Relaxed structures: GeO2

One point defect at a time was put into GeO2: O vacancy; O interstitial; F interstitial. The perfect cell has 24 atoms. Its lattice was held, and the atoms relaxed.

A neutral O interstitial in GeO2 (P42/mnm), 24-atom cell, relaxed in PBE:
25
Lattice="-4.4875 4.4875 0 -4.4875 -4.4875 0 4.4875 0 5.81" pbc="T T T"
Ge -4.575 -0.036 0.028
O -5.852 3.041 0.005
Ge -4.485 4.416 0.039
O -5.941 -1.364 0.089
O -3.175 1.361 0.123
Ge -2.31 -2.258 1.391
O -0.776 0.992 1.426
O -3.715 -0.89 1.45
O -5.412 0.868 1.498
Ge -2.236 2.237 1.523
O -3.614 3.645 1.516
O -1.541 -0.956 2.546
O -3.098 -3.037 2.922
Ge -4.513 -0.007 2.948
Ge 0.069 0.148 2.909
O -3.12 1.357 2.945
O -1.38 3.085 2.944
O -0.952 -1.905 3.463
O -3.585 -0.911 4.382
O 0.966 -0.726 4.396
O -0.875 0.863 4.371
Ge -2.275 2.272 4.369
O -0.938 -3.829 4.468
Ge -2.335 -2.348 4.521
O -3.142 1.367 5.78

A neutral F interstitial in GeO2 (P42/mnm), 24-atom cell, spin-polarized, relaxed in PBE:
25
Lattice="-4.4875 4.4875 0 -4.4875 -4.4875 0 4.4875 0 5.81" pbc="T T T"
O -5.808 -1.348 0.005
Ge -2.138 -2.102 1.298
O -3.45 -0.535 1.323
O -0.938 0.732 1.397
O -5.364 0.944 1.413
Ge -2.176 2.237 1.418
O -3.587 3.631 1.419
F -3.706 -2.438 2.2
Ge -4.434 0.063 2.85
O -1.329 3.155 2.85
O -1.392 -1.424 2.861
Ge 0.022 -0.079 2.887
O -3.069 1.441 2.862
O 1.701 0.808 3.316
O -3.538 -0.85 4.284
O -0.832 0.871 4.277
Ge -2.211 2.275 4.281
O -0.696 -3.546 4.361
Ge -2.18 -2.242 4.373
O 0.775 -1.011 4.384
O -2.987 1.384 5.746
O -1.288 3.151 5.674
Ge -4.37 0.038 5.769
Ge 0.013 0.088 5.758
O 1.377 1.489 5.785
